Relaxed structures: TaPtS4

Biaxial strain was applied to a sheet of TaPtS4 in its plane. Positive strain is tensile. Only the atoms relaxed in the strained cells.

A sheet of TaPtS4, +1.5% biaxial strain in its plane, relaxed in PBE:
6
Lattice="-3.5882 0 0 0 -6.1427 0 0 0 16.0484" pbc="T T F"
S 0 -2.009 6.639
S -1.794 -5.141 6.7
Ta -1.794 -3.071 8.024
Pt 0 0 8.024
S -1.794 -1.001 9.349
S 0 -4.133 9.41

A sheet of TaPtS4, +3% biaxial strain in its plane, relaxed in PBE:
6
Lattice="-3.6412 0 0 0 -6.2334 0 0 0 16.0484" pbc="T T F"
S -1.821 -5.213 6.733
S 0 -2.037 6.668
Ta -1.821 -3.117 8.024
Pt 0 0 8.024
S -1.821 -1.02 9.316
S 0 -4.196 9.38

A sheet of TaPtS4, +4.5% biaxial strain in its plane, relaxed in PBE:
6
Lattice="-3.6942 0 0 0 -6.3242 0 0 0 16.0484" pbc="T T F"
S 0 -2.065 6.7
S -1.847 -5.283 6.766
Ta -1.847 -3.162 8.024
Pt 0 0 8.024
S 0 -4.259 9.348
S -1.847 -1.041 9.282

A sheet of TaPtS4, +4.5% biaxial strain in its plane, relaxed in r2SCAN:
6
Lattice="-3.6795 0 0 0 -6.2979 0 0 0 16.0484" pbc="T T F"
S 0 -2.055 6.708
S -1.84 -5.257 6.769
Ta -1.84 -3.149 8.024
Pt 0 0 8.024
S 0 -4.243 9.34
S -1.84 -1.041 9.28
